Relaxed structures from a DFT study of interstitial W in BeO (P63mc)

They can include metastable forms and reference structures, such as a clean host or a free molecule. Learned potentials proposed many of the starting structures, and made any amorphous part.

A periodic cell (Be52O52W), relaxed in HSE06:
105
Lattice="6.7271 6.991 0 -2.6908 9.3213 0 4.0363 2.3303 8.741" pbc="T T T"
O 5.064 6.468 1.543
O 3.765 8.716 1.545
O 6.381 8.666 1.537
O 1.336 3.832 1.64
O 4.042 3.951 1.642
O 0.007 6.15 1.65
O 2.598 6.225 1.641
O 1.318 8.567 1.645
O 0.14 10.933 1.601
O 5.362 10.876 1.625
O 2.689 10.957 1.626
O 4.066 13.081 1.602
O -1.166 8.422 1.655
Be 5 7.999 1.965
Be 2.716 3.134 2.18
Be 1.338 5.376 2.182
Be 3.987 5.508 2.176
Be 0.133 7.659 2.236
Be 2.607 7.781 2.172
Be 1.463 10.129 2.189
Be 6.686 10.065 2.176
Be 3.988 10.194 2.168
Be 5.427 12.327 2.195
Be 2.674 12.473 2.184
Be -0.772 9.934 2.266
Be 4.447 14.352 2.285
W 6.71 6.996 2.816
O 5.085 7.951 3.73
O 2.732 3.091 3.828
O 1.372 5.366 3.827
O 4.026 5.47 3.834
O 2.65 7.771 3.824
O 6.736 10.041 3.832
O 1.482 10.117 3.839
O 4.016 10.169 3.829
O 5.452 12.312 3.84
O 2.716 12.47 3.837
O 4.462 14.471 3.816
O 5.856 16.857 3.798
O 0.163 7.648 3.858
Be 1.357 3.826 4.355
Be 4.062 3.923 4.364
Be 2.668 6.213 4.355
Be 5.248 6.405 4.402
Be 1.374 8.549 4.386
Be 6.515 8.532 4.411
Be 3.884 8.646 4.374
Be 5.404 10.825 4.375
Be 0.138 10.875 4.397
Be 2.725 10.934 4.393
Be 4.112 13.101 4.415
Be 6.773 13.127 4.377
Be 5.564 15.423 4.464
O 4.037 3.902 6.013
O 2.674 6.227 6
O 5.357 6.241 6.006
O 6.69 8.544 6.011
O 1.34 8.567 6.039
O 4.001 8.568 6.02
O 9.429 8.556 6.026
O 5.37 10.863 6.02
O 8.055 10.869 5.997
O 4.033 13.19 6.047
O 6.721 13.194 6.02
O 2.684 10.901 6.051
O 5.403 15.522 6.051
Be 2.677 3.123 6.523
Be 4.018 5.452 6.539
Be 8.06 7.769 6.525
Be 6.709 10.095 6.538
Be 8.065 12.432 6.526
Be 4.031 14.77 6.528
Be 2.675 7.776 6.553
Be 5.352 7.778 6.568
Be 1.338 10.116 6.586
Be 4.023 10.109 6.566
Be 2.676 12.445 6.584
Be 5.384 12.418 6.558
Be 6.734 14.752 6.57
O 9.357 10.139 8.13
O 6.715 5.45 8.185
O 4.019 5.459 8.17
O 2.68 7.776 8.188
O 5.357 7.765 8.2
O 8.034 7.782 8.169
O 4.023 10.095 8.203
O 6.684 10.098 8.172
O 5.38 12.43 8.195
O 8.052 12.466 8.159
O 6.713 14.776 8.199
O 2.665 12.441 8.254
O 8.043 17.114 8.252
Be 3.956 3.91 8.715
Be 5.364 6.203 8.727
Be 4.022 8.534 8.734
Be 6.695 8.55 8.728
Be 9.342 8.608 8.72
Be 2.686 10.872 8.737
Be 5.359 10.881 8.728
Be 7.99 10.926 8.653
Be 4.043 13.229 8.708
Be 6.716 13.234 8.721
Be 9.404 13.212 8.718
Be 8.06 15.533 8.716
Be 5.367 15.569 8.723

A periodic cell (Be52O52W, charge -1, net moment 1 μB), relaxed in HSE06:
105
Lattice="6.7271 6.991 0 -2.6908 9.3213 0 4.0363 2.3303 8.741" pbc="T T T"
Be -1.338 8.566 0.02
Be 4.027 13.246 0.044
O 5.033 6.535 1.48
O 3.789 8.738 1.539
O 6.426 8.732 1.467
O 1.346 3.868 1.624
O 4.059 3.97 1.638
O -0.003 6.182 1.645
O 2.601 6.237 1.635
O -1.068 8.587 1.573
O 1.347 8.569 1.638
O 5.362 10.903 1.615
O 0.165 10.984 1.577
O 2.695 10.952 1.623
O 4.052 13.106 1.695
Be 5.045 8.048 1.945
Be 2.725 3.167 2.17
Be 1.329 5.413 2.18
Be 4.019 5.54 2.178
Be 0.071 7.711 2.211
Be 2.62 7.788 2.169
Be -0.733 9.956 2.213
Be 1.466 10.123 2.175
Be 6.701 10.099 2.154
Be 4.001 10.204 2.168
Be 2.658 12.44 2.187
Be 5.42 12.365 2.209
W 6.713 7.006 2.743
Be 3.983 14.234 2.733
O 5.098 7.94 3.724
O 5.829 16.934 3.735
O 2.734 3.106 3.818
O 1.352 5.383 3.823
O 3.984 5.459 3.838
O 0.138 7.685 3.836
O 2.644 7.77 3.819
O 6.761 9.998 3.812
O 1.469 10.109 3.828
O 4.014 10.141 3.829
O 5.489 12.206 3.839
O 2.707 12.428 3.855
O 4.53 14.24 4.126
Be 1.349 3.834 4.338
Be 5.321 6.322 4.328
Be 4.055 3.922 4.364
Be 2.656 6.215 4.351
Be 1.353 8.542 4.37
Be 6.532 8.465 4.386
Be 3.896 8.609 4.368
Be 5.434 10.75 4.367
Be 0.127 10.885 4.376
Be 2.713 10.891 4.396
Be 6.73 13.153 4.361
Be 5.461 15.451 4.432
Be 4.148 12.898 4.549
O 4.04 3.899 6.007
O 2.668 6.233 5.998
O 5.367 6.221 5.983
O 4 8.548 6.019
O 6.697 8.528 6.003
O 1.336 8.562 6.035
O 9.431 8.559 6.013
O 5.382 10.833 6.021
O 8.05 10.872 5.983
O 6.711 13.197 6.021
O 2.678 10.875 6.05
O 4.031 13.095 6.147
O 5.415 15.542 6.064
Be 2.676 3.13 6.501
Be 4.028 5.463 6.512
Be 5.359 7.757 6.547
Be 8.064 7.767 6.521
Be 6.717 10.074 6.529
Be 8.062 12.439 6.514
Be 4.041 14.746 6.486
Be 2.667 7.78 6.56
Be 1.333 10.105 6.59
Be 4.028 10.088 6.563
Be 2.662 12.417 6.609
Be 5.404 12.386 6.591
Be 6.731 14.762 6.568
O 4.024 5.494 8.137
O 9.364 10.161 8.099
O 6.725 5.461 8.171
O 2.667 7.8 8.205
O 5.36 7.779 8.19
O 8.038 7.791 8.16
O 4.038 10.099 8.185
O 6.699 10.1 8.164
O 5.403 12.425 8.213
O 2.656 12.461 8.239
O 8.06 12.473 8.15
O 6.727 14.789 8.216
O 8.045 17.126 8.253
Be 8.002 10.933 8.647
Be 3.967 3.943 8.671
Be 5.374 6.221 8.706
Be 4.019 8.553 8.737
Be 6.703 8.556 8.727
Be 9.35 8.63 8.697
Be 5.369 10.877 8.737
Be 4.049 13.241 8.689
Be 6.731 13.242 8.721
Be 9.409 13.232 8.712
Be 5.374 15.58 8.715

A periodic cell (Be52O52W, charge -2), relaxed in HSE06:
105
Lattice="6.7271 6.991 0 -2.6908 9.3213 0 4.0363 2.3303 8.741" pbc="T T T"
Be 1.463 8.495 0.02
Be 4.081 8.614 0.019
Be 2.599 10.794 0.045
Be -0.002 10.901 0.011
Be 5.306 11.004 0.001
Be 1.208 13.107 0.033
Be -0.916 8.258 0.103
Be 4.266 13.697 0.114
W 4.005 16.101 0.625
O -0.006 6.225 1.647
O 2.649 6.207 1.641
O -0.827 8.744 1.575
O 6.735 8.726 1.622
O 1.333 3.942 1.661
O 3.989 3.898 1.688
O 1.5 8.517 1.667
O 4.086 8.581 1.667
O 2.685 10.833 1.694
O 5.366 10.93 1.664
O 0.052 10.976 1.662
O 3.977 13.111 1.742
O 5.164 6.224 2.027
Be 2.674 3.148 2.208
Be 1.323 5.466 2.199
Be 2.789 7.748 2.166
Be 0.142 7.754 2.212
Be -1.246 10.138 2.211
Be 1.357 10.094 2.18
Be 4.044 10.12 2.2
Be 6.715 10.189 2.195
Be 2.649 12.386 2.176
Be 5.348 12.458 2.217
Be 3.917 5.406 2.259
Be 5.341 7.773 2.303
Be 3.774 14.641 2.254
O 2.67 3.126 3.848
O 1.338 5.462 3.846
O 2.779 7.735 3.77
O 0.02 7.753 3.811
O 8.08 7.781 3.83
O 1.342 10.112 3.81
O 6.737 10.138 3.841
O 3.976 5.405 3.922
O 5.413 7.825 3.9
O 4.047 10.113 3.853
O 2.668 12.42 3.867
O 5.389 12.439 3.866
O 4.041 14.733 3.876
Be 1.406 8.512 4.248
Be 5.375 6.215 4.342
Be 1.346 3.918 4.393
Be 4.023 3.876 4.408
Be 2.68 6.224 4.399
Be 4.051 8.557 4.384
Be 6.747 8.582 4.37
Be -0.004 10.896 4.361
Be 2.689 10.876 4.382
Be 5.395 10.898 4.385
Be 4.032 13.194 4.4
Be 6.729 13.231 4.427
Be 5.396 15.517 4.353
O 1.519 8.481 5.746
O 4.049 3.906 6.031
O 2.687 6.226 6.029
O 5.388 6.233 5.998
O 4.079 8.542 6.006
O 6.73 8.578 6.002
O 9.386 8.589 5.98
O 2.709 10.86 6.041
O 5.408 10.883 6.011
O 8.078 10.911 6.022
O 4.039 13.196 6.039
O 6.727 13.208 6.04
O 5.366 15.541 5.984
Be 1.33 9.977 6.405
Be 4.034 5.492 6.524
Be 8.027 7.746 6.488
Be 2.7 7.797 6.521
Be 5.402 7.777 6.542
Be 4.083 10.083 6.522
Be 2.713 3.148 6.588
Be 6.763 10.121 6.558
Be 2.676 12.423 6.596
Be 5.397 12.441 6.586
Be 8.049 12.474 6.578
Be 4.032 14.759 6.553
Be 6.73 14.913 6.8
O 7.418 16.177 7.566
O 7.894 7.668 8.134
O 4.281 9.986 8.136
O 6.594 5.446 8.2
O 3.999 5.65 8.165
O 5.402 7.781 8.192
O 2.709 7.853 8.2
O 6.827 10.097 8.206
O 9.445 10.4 8.173
O 5.315 12.297 8.229
O 8.034 12.495 8.228
O 2.675 12.612 8.191
O 6.294 14.465 8.269
Be 6.693 17.231 8.289
Be 4.034 4.197 8.653
Be 5.361 6.28 8.739
Be 4.076 8.491 8.724
Be 6.736 8.546 8.739

A periodic cell (Be52O52W, charge -3, net moment 1 μB), relaxed in HSE06:
105
Lattice="6.7271 6.991 0 -2.6908 9.3213 0 4.0363 2.3303 8.741" pbc="T T T"
Be -0.05 6.242 0.023
Be 2.654 6.246 0.036
Be 4.02 8.599 0.002
Be 0 10.914 0.009
Be 2.673 10.927 0.021
Be 5.38 10.924 -0.001
Be 1.353 8.554 0.052
Be 4.084 13.555 0.364
O 4.842 6.613 1.387
O 1.353 3.933 1.644
O 4.087 3.922 1.642
O 2.506 6.283 1.589
O 1.558 8.594 1.578
O 6.773 8.594 1.615
O 4.026 8.711 1.644
O 5.469 10.765 1.641
O 0.079 11.124 1.645
W 4.137 15.606 1.566
O -0.053 6.132 1.668
O -0.653 8.999 1.708
O 2.602 10.815 1.652
O 4.047 12.602 1.842
Be 2.695 7.755 2.119
Be 1.293 10.019 2.123
Be 2.737 3.272 2.17
Be 4.681 5.312 2.211
Be 1.336 5.504 2.167
Be 5.239 7.905 2.206
Be 6.784 10.094 2.166
Be 4.004 10.173 2.167
Be 5.459 12.242 2.235
Be 2.608 12.282 2.206
Be -0.538 7.585 2.255
Be -1.129 10.308 2.273
Be 4.041 13.945 2.631
O 2.699 3.165 3.832
O 4.094 5.442 3.841
O 1.353 5.451 3.85
O 2.702 7.762 3.816
O 1.31 10.078 3.823
O 4.035 10.106 3.838
O 6.746 10.097 3.833
O -0.04 7.708 3.872
O 5.364 7.796 3.85
O 8.073 7.819 3.887
O 2.657 12.384 3.902
O 5.419 12.361 3.93
O 4.051 14.565 4.214
Be 2.725 6.22 4.315
Be 1.314 8.498 4.296
Be -0.003 10.915 4.348
Be 1.35 3.916 4.358
Be 4.048 3.913 4.374
Be 5.43 6.176 4.367
Be 4.007 8.542 4.369
Be 6.719 8.553 4.367
Be 2.667 10.838 4.352
Be 5.396 10.834 4.396
Be 6.737 13.192 4.422
Be 5.37 15.484 4.386
Be 4.049 13.056 4.575
O 1.332 8.522 5.949
O 9.375 8.606 5.941
O 4.045 3.916 6.002
O 2.693 6.23 6.01
O 5.375 6.244 6.045
O 4.014 8.548 6.005
O 6.698 8.562 6
O 2.698 10.869 5.97
O 5.392 10.859 6.026
O 8.056 10.912 5.991
O 5.4 15.558 6.043
O 4.051 13.13 6.14
O 6.724 13.211 6.061
Be 1.298 10.093 6.392
Be 2.682 3.161 6.502
Be 8.047 7.782 6.518
Be 4.042 10.086 6.538
Be 4.037 5.473 6.557
Be 2.657 7.795 6.586
Be 5.358 7.785 6.567
Be 6.734 10.103 6.561
Be 2.674 12.422 6.566
Be 5.403 12.406 6.624
Be 8.076 12.461 6.566
Be 4.044 14.769 6.557
Be 6.74 14.792 6.618
O 7.957 17.151 7.898
O 7.995 7.781 8.12
O 4.061 10.094 8.14
O 9.389 10.213 8.092
O 2.698 12.483 8.147
O 4.039 5.472 8.187
O 6.719 5.479 8.194
O 2.681 7.804 8.216
O 5.347 7.792 8.185
O 6.747 10.125 8.164
O 5.379 12.445 8.223
O 8.066 12.482 8.201
O 6.697 14.782 8.229
Be 2.636 10.796 8.506
Be 9.293 8.621 8.575
Be 4.042 3.891 8.695
Be 5.381 6.257 8.729
Be 5.408 15.58 8.731

A periodic cell (Be52O52W, charge -4), relaxed in HSE06:
105
Lattice="6.7271 6.991 0 -2.6908 9.3213 0 4.0363 2.3303 8.741" pbc="T T T"
Be 2.698 6.247 0.033
Be 1.335 8.544 0.049
Be 0.001 1.065 0.121
Be 4.047 13.788 0.438
O 1.34 3.93 1.645
O 4.062 3.919 1.638
O -0.079 6.145 1.641
O 2.456 6.287 1.567
O 1.543 8.6 1.579
O 4.007 8.766 1.611
O 2.59 10.829 1.636
O 5.472 10.769 1.637
O 0.077 11.123 1.632
O 4.743 6.673 1.706
O 6.779 8.566 1.707
O -0.696 9.009 1.738
O 4.036 12.609 1.713
W 4.043 15.643 1.746
Be 1.306 5.505 2.143
Be 2.704 7.749 2.09
Be 1.293 10.026 2.112
Be 4 10.205 2.134
Be 2.596 12.301 2.143
Be 2.721 3.27 2.158
Be -0.591 7.585 2.239
Be 6.78 10.088 2.155
Be 5.446 12.248 2.16
Be 4.646 5.285 2.267
Be 5.151 7.982 2.299
Be -1.114 10.33 2.288
Be 4.03 13.856 2.598
O 2.698 3.163 3.828
O 1.339 5.455 3.833
O 2.721 7.761 3.796
O 1.318 10.088 3.812
O 4.037 10.12 3.816
O 6.74 10.118 3.842
O 4.085 5.422 3.885
O -0.052 7.71 3.857
O 5.373 7.834 3.914
O 8.079 7.831 3.902
O 2.681 12.419 3.863
O 5.383 12.39 3.889
O 4.045 14.649 4.178
Be 2.721 6.216 4.316
Be 1.322 8.482 4.26
Be 2.684 10.862 4.321
Be 1.348 3.923 4.356
Be 4.047 3.906 4.389
Be 5.395 6.198 4.421
Be 4.002 8.564 4.389
Be 6.732 8.58 4.402
Be 0.006 10.919 4.354
Be 5.385 10.856 4.386
Be 6.725 13.197 4.398
Be 5.389 15.512 4.412
Be 4.047 13.116 4.56
O 1.34 8.479 5.888
O 9.405 8.595 5.937
O 2.719 10.886 5.924
O 4.05 3.902 6.004
O 2.693 6.215 5.986
O 4.02 8.567 6.005
O 6.727 8.573 6.026
O 5.387 10.869 6.019
O 8.065 10.906 5.983
O 6.719 13.196 6.031
O 5.403 15.577 6.049
O 5.376 6.253 6.056
O 4.057 13.168 6.111
Be 1.345 10.047 6.314
Be 2.691 3.145 6.518
Be 4.036 5.461 6.602
Be 2.672 7.776 6.581
Be 5.37 7.797 6.578
Be 8.088 7.8 6.568
Be 4.026 10.101 6.567
Be 6.738 10.114 6.569
Be 2.682 12.427 6.553
Be 5.399 12.413 6.612
Be 8.082 12.457 6.553
Be 4.045 14.794 6.575
Be 6.74 14.78 6.601
O 1.343 10.016 7.789
O 9.365 10.161 8.086
O 2.742 12.467 8.111
O 4.048 5.506 8.174
O 6.713 5.488 8.192
O 2.756 7.75 8.161
O 5.389 7.801 8.176
O 8.074 7.797 8.167
O 4.039 10.101 8.168
O 6.747 10.134 8.164
O 5.369 12.435 8.207
O 8.068 12.477 8.175
O 6.632 14.735 8.177
Be 9.572 8.52 8.617
Be 2.529 10.833 8.607
Be 5.351 6.243 8.709
Be 3.996 8.559 8.721
Be 8.079 10.921 8.723
Be 9.459 13.233 8.697
Be 4.029 13.251 8.728
Be 6.708 13.25 8.728
Be 5.414 15.589 8.719

A periodic cell (Be52O52W, charge +6), relaxed in HSE06:
105
Lattice="6.7271 6.991 0 -2.6908 9.3213 0 4.0363 2.3303 8.741" pbc="T T T"
O 1.353 3.928 1.615
O 4.048 3.962 1.622
O -0.037 6.258 1.643
O 2.64 6.269 1.621
O 5.189 6.375 1.642
O 1.376 8.582 1.633
O 4.023 8.628 1.628
O 6.734 8.556 1.63
O -1.164 8.695 1.624
O 5.403 10.88 1.634
O 0.023 10.961 1.628
O 2.663 10.901 1.657
O 4.026 13.06 1.66
W 4.019 14.824 1.856
Be 1.317 10.111 2.133
Be 6.769 10.135 2.131
Be 4.031 10.153 2.121
Be 1.397 1.02 2.217
Be 2.682 3.181 2.156
Be 3.827 5.442 2.217
Be 1.338 5.461 2.163
Be 0.198 7.736 2.223
Be 2.714 7.817 2.165
Be 5.334 8.023 2.222
Be 5.514 12.331 2.201
Be 2.538 12.371 2.178
O 4.05 14.812 3.711
O 2.704 3.166 3.804
O 1.331 5.479 3.804
O 4.02 5.488 3.811
O 0.011 7.793 3.82
O 2.7 7.815 3.816
O 5.371 7.838 3.816
O 8.079 7.822 3.813
O 1.302 10.117 3.839
O 6.771 10.112 3.782
O 4.038 10.184 3.838
O 5.367 12.445 3.827
O 2.697 12.466 3.813
Be 2.621 10.875 4.092
Be 5.49 10.845 4.22
Be 1.359 3.939 4.344
Be 1.37 8.535 4.333
Be -0.031 10.973 4.33
Be 4.042 13.276 4.265
Be 4.001 3.95 4.366
Be 2.653 6.259 4.36
Be 5.215 6.36 4.412
Be 4.016 8.591 4.365
Be 6.729 8.59 4.372
Be 6.754 13.229 4.377
Be 5.523 15.66 4.394
Be 4.026 11.623 5.487
O 4.028 13.142 5.929
O 4.01 3.952 5.99
O 5.389 6.238 5.98
O 2.686 6.253 5.992
O 4.047 8.546 5.997
O 1.358 8.6 6.02
O 6.722 8.591 5.993
O 9.428 8.6 6.01
O 2.741 10.944 6.008
O 5.313 10.935 5.978
O 8.049 10.926 5.986
O 6.741 13.257 6.003
O 5.376 15.566 5.968
Be 1.351 10.15 6.099
Be 2.662 3.205 6.504
Be 4.013 5.501 6.548
Be 2.719 7.764 6.512
Be 5.403 7.787 6.549
Be 8.041 7.804 6.505
Be 6.782 10.111 6.549
Be 8.091 12.471 6.543
Be 6.712 14.794 6.515
Be 4.033 14.858 6.542
Be 4.097 9.946 6.646
Be 5.519 12.523 6.643
Be 2.561 12.588 6.612
O 8.059 7.805 8.147
O 4.039 5.48 8.182
O 6.734 5.476 8.151
O 2.706 7.799 8.166
O 5.38 7.803 8.179
O 4.057 10.114 8.201
O 6.729 10.143 8.17
O 9.415 10.168 8.155
O 2.69 12.498 8.18
O 5.386 12.471 8.207
O 8.068 12.483 8.191
O 6.713 14.801 8.163
Be 9.323 8.65 8.417
Be 8.078 15.483 8.409
Be 2.811 10.986 8.538
O 8.083 17.143 8.525
Be 4.017 3.96 8.714
Be 5.381 6.257 8.706
Be 4.054 8.54 8.728
Be 6.699 8.592 8.708
Be 5.427 10.912 8.735
Be 8.055 10.943 8.705
Be 6.737 13.239 8.726
Be 9.425 13.221 8.702
Be 4.059 13.286 8.725
Be 5.364 15.583 8.687

A periodic cell (Be52O52W, charge +6), relaxed in DD-RSH-CAM:
105
Lattice="6.7271 6.991 0 -2.6908 9.3213 0 4.0363 2.3303 8.741" pbc="T T T"
Be 1.348 3.894 0.014
Be -0.003 6.206 0.01
Be 2.678 6.225 0.01
Be 1.342 8.542 0.011
Be 2.692 10.871 0.014
Be 5.377 10.876 0.008
Be 1.345 13.201 0.009
Be 3.95 8.601 0.054
Be 0.067 10.905 0.061
Be 4.039 13.114 0.058
W 6.693 6.993 0.807
O 1.349 3.873 1.684
O 4.037 3.894 1.722
O -0.008 6.224 1.658
O 2.7 6.218 1.66
O 1.321 8.549 1.686
O 4.016 8.561 1.691
O 2.682 10.878 1.733
O 5.397 10.863 1.661
O 4.026 13.177 1.72
O 5.401 6.238 1.824
O 6.725 8.501 1.829
O -1.4 8.567 1.829
O 0.019 10.883 1.762
Be 2.684 3.141 2.182
Be 3.927 5.412 2.243
Be 1.342 5.452 2.188
Be 0.095 7.69 2.247
Be 2.659 7.759 2.205
Be 1.373 10.072 2.165
Be 4.053 10.125 2.203
Be 6.73 10.222 2.245
Be 2.675 12.412 2.155
Be 5.422 12.396 2.211
Be 5.151 7.909 2.481
Be -1.164 10.188 2.473
Be 4.064 14.514 2.471
O 1.341 5.454 3.834
O 2.689 7.763 3.839
O 6.726 10.103 3.849
O 4.037 5.456 3.864
O -0.01 7.75 3.856
O 4.057 10.086 3.857
O 5.403 12.421 3.851
O 2.697 3.118 4.015
O 5.359 7.782 3.96
O 8.086 7.774 3.977
O 1.351 10.094 4.043
O 2.7 12.426 4.04
O 4.045 14.735 3.958
Be 2.758 10.836 4.214
Be 4.04 3.957 4.262
Be 1.255 3.961 4.366
Be 2.66 6.231 4.385
Be 1.342 8.415 4.375
Be 3.989 8.538 4.448
Be -0.026 10.872 4.377
Be 5.402 10.884 4.393
Be 4.162 13.207 4.44
Be 6.735 13.19 4.414
Be 5.382 6.223 4.452
Be 6.693 8.592 4.453
Be 5.408 15.494 4.461
Be 2.644 3.169 5.934
Be 1.373 10.028 5.878
Be 2.741 12.438 5.886
O 2.663 6.25 6.019
O 1.327 8.508 6.016
O 4.022 8.518 6.047
O 5.423 10.879 6.024
O 8.05 10.908 6.01
O 4.067 13.19 6.048
O 4.047 3.908 6.12
O 5.407 6.234 6.051
O 6.69 8.566 6.051
O 9.426 8.552 6.111
O 2.713 10.859 6.137
O 6.724 13.205 6.061
O 5.365 15.489 6.06
Be 4.023 5.684 6.514
Be 7.839 7.634 6.53
Be 4.237 9.993 6.511
Be 2.663 7.78 6.592
Be 5.368 7.774 6.605
Be 6.746 10.118 6.593
Be 5.411 12.417 6.599
Be 8.06 12.455 6.582
Be 4.027 14.722 6.609
Be 6.719 14.731 6.6
Be 4.067 4.013 7.723
Be 9.324 8.466 7.708
Be 2.801 10.818 7.737
O 4.034 5.486 8.127
O 8.041 7.74 8.129
O 4.08 10.081 8.132
O 2.671 7.785 8.235
O 5.381 7.767 8.236
O 6.748 10.108 8.236
O 8.074 12.422 8.241
O 6.72 5.41 8.26
O 9.504 10.052 8.28
O 2.621 12.388 8.318
O 5.37 12.427 8.262
O 6.73 14.767 8.262
O 8.072 17.171 8.302

A periodic cell (Be52O52W, charge +5, net moment 1 μB), relaxed in DD-RSH-CAM:
105
Lattice="6.7271 6.991 0 -2.6908 9.3213 0 4.0363 2.3303 8.741" pbc="T T T"
Be 1.352 3.896 0.022
Be -0.001 6.207 0.011
Be 2.68 6.225 0.012
Be 1.341 8.545 0.017
Be 3.965 8.6 0.039
Be 2.687 10.874 0.016
Be 5.379 10.877 0.01
Be 4.047 13.137 0.041
Be 1.339 13.188 0.013
Be 0.045 10.887 0.077
W 6.636 6.951 0.779
O 1.346 3.879 1.671
O 4.042 3.898 1.7
O -0.004 6.23 1.657
O 2.702 6.219 1.659
O 1.329 8.551 1.684
O 4.038 8.57 1.679
O 0.006 10.873 1.748
O 2.679 10.887 1.73
O 5.401 10.865 1.659
O 4.039 13.185 1.717
O 5.375 6.239 1.824
O 6.737 8.511 1.901
O -1.394 8.586 1.891
Be 2.677 12.432 2.141
Be 2.68 3.132 2.205
Be 1.341 5.448 2.189
Be 3.941 5.415 2.246
Be 0.057 7.725 2.23
Be 2.675 7.762 2.198
Be 1.352 10.081 2.177
Be 4.051 10.135 2.191
Be 6.742 10.175 2.234
Be 5.429 12.393 2.203
Be 5.24 8.006 2.475
Be -1.22 10.177 2.467
Be 4.173 14.531 2.469
O 1.344 5.449 3.839
O 2.691 7.766 3.834
O 4.056 10.089 3.849
O 5.4 12.423 3.846
O 2.691 3.123 3.895
O 4.03 5.448 3.873
O -0.005 7.748 3.859
O 6.733 10.112 3.862
O 5.356 7.788 3.964
O 8.091 7.786 4.004
O 1.347 10.101 4.024
O 4.046 14.733 3.96
O 2.689 12.428 4.059
Be 2.75 10.836 4.209
Be 3.988 3.942 4.298
Be 1.309 3.931 4.372
Be 2.66 6.229 4.378
Be 5.378 6.222 4.436
Be 1.34 8.428 4.362
Be 3.992 8.535 4.439
Be -0.033 10.924 4.382
Be 5.412 10.885 4.386
Be 4.154 13.211 4.434
Be 6.739 13.188 4.404
Be 6.704 8.593 4.451
Be 5.412 15.509 4.454
Be 1.365 10.028 5.902
Be 2.732 12.435 5.861
O 2.662 6.25 6.018
O 5.404 6.234 6.046
O 1.326 8.502 6.005
O 4.02 8.52 6.043
O 5.419 10.882 6.022
O 8.06 10.899 6.021
O 4.062 13.189 6.045
O 4.043 3.913 6.126
O 9.413 8.542 6.107
O 6.684 8.569 6.056
O 2.714 10.856 6.13
O 6.719 13.2 6.058
O 5.363 15.486 6.058
Be 2.622 3.166 6.376
Be 4.022 5.67 6.505
Be 7.841 7.638 6.516
Be 4.227 9.999 6.507
Be 2.664 7.778 6.587
Be 5.365 7.773 6.602
Be 6.736 10.12 6.589
Be 5.402 12.419 6.599
Be 8.055 12.457 6.574
Be 4.025 14.72 6.607
Be 6.715 14.727 6.594
Be 4.132 4.023 7.749
Be 9.347 8.377 7.705
Be 2.792 10.811 7.745
O 4.039 5.494 8.128
O 8.032 7.724 8.125
O 4.082 10.078 8.129
O 9.466 10.067 8.113
O 2.677 7.779 8.229
O 5.383 7.769 8.233
O 6.747 10.11 8.235
O 8.072 12.429 8.234
O 8.072 17.111 8.224
O 6.713 5.4 8.255
O 2.61 12.369 8.318
O 5.367 12.427 8.258
O 6.733 14.763 8.255

A periodic cell (Be52O52W, charge +4, net moment 2 μB), relaxed in DD-RSH-CAM:
105
Lattice="6.7271 6.991 0 -2.6908 9.3213 0 4.0363 2.3303 8.741" pbc="T T T"
Be 1.355 3.896 0.023
Be 0 6.198 0.023
Be 2.672 6.225 0.019
Be 1.354 8.55 0.027
Be 3.971 8.591 0.039
Be 2.692 10.873 0.028
Be 5.369 10.883 0.019
Be 1.345 13.196 0.024
Be 0.076 10.909 0.064
Be 4.032 13.123 0.054
W 6.718 6.998 0.718
O 1.343 3.875 1.668
O 4.037 3.894 1.684
O -0.004 6.227 1.657
O 2.705 6.213 1.659
O 1.336 8.543 1.671
O 4.046 8.547 1.675
O 0.002 10.869 1.71
O 2.691 10.875 1.689
O 5.394 10.867 1.66
O 4.036 13.204 1.691
O 5.421 6.214 1.882
O 6.758 8.504 1.897
O -1.377 8.569 1.931
Be 2.687 3.127 2.2
Be 1.343 5.445 2.188
Be 3.989 5.425 2.23
Be 0.036 7.737 2.236
Be 2.675 7.758 2.199
Be 1.365 10.081 2.204
Be 4.047 10.116 2.201
Be 6.733 10.151 2.229
Be 2.682 12.419 2.199
Be 5.409 12.415 2.206
Be 5.242 7.855 2.431
Be 4.056 14.598 2.443
Be -1.212 10.154 2.459
O 1.343 5.444 3.832
O 2.69 7.769 3.836
O 5.39 12.424 3.847
O 2.699 3.109 3.9
O 4.028 5.438 3.879
O 0.01 7.751 3.871
O 1.349 10.1 3.904
O 4.042 10.095 3.863
O 6.729 10.111 3.856
O 2.689 12.422 3.903
O 5.359 7.781 3.954
O 8.102 7.783 4.002
O 4.036 14.722 3.971
Be 4.036 3.911 4.293
Be 2.717 10.856 4.271
Be 1.313 3.921 4.353
Be 2.662 6.228 4.364
Be 5.381 6.214 4.43
Be 1.345 8.496 4.362
Be 4.001 8.539 4.417
Be 6.706 8.586 4.43
Be 0.015 10.886 4.378
Be 5.402 10.887 4.372
Be 4.082 13.177 4.414
Be 6.733 13.195 4.391
Be 5.406 15.493 4.435
O 5.404 6.235 6.049
O 2.661 6.25 6.013
O 1.331 8.515 6.013
O 4.023 8.518 6.039
O 6.686 8.569 6.049
O 5.417 10.881 6.018
O 8.049 10.906 6.002
O 4.064 13.188 6.039
O 6.723 13.201 6.05
O 4.038 3.922 6.118
O 9.403 8.544 6.121
O 2.718 10.853 6.129
O 5.369 15.488 6.054
Be 2.614 3.172 6.332
Be 1.348 10.007 6.332
Be 2.757 12.458 6.333
Be 4.024 5.665 6.49
Be 7.866 7.649 6.494
Be 4.226 9.996 6.492
Be 2.667 7.772 6.58
Be 5.37 7.773 6.596
Be 6.734 10.119 6.579
Be 5.413 12.421 6.586
Be 8.054 12.457 6.57
Be 4.035 14.733 6.592
Be 6.716 14.725 6.586
Be 4.028 4.051 7.763
Be 9.27 8.475 7.755
Be 2.831 10.788 7.778
O 4.028 5.511 8.131
O 8.012 7.732 8.129
O 4.101 10.066 8.135
O 9.421 10.099 8.083
O 2.652 12.411 8.107
O 8.061 17.118 8.099
O 6.722 5.412 8.243
O 2.672 7.783 8.229
O 5.379 7.768 8.232
O 6.742 10.11 8.229
O 5.375 12.428 8.243
O 8.073 12.428 8.228
O 6.73 14.763 8.242
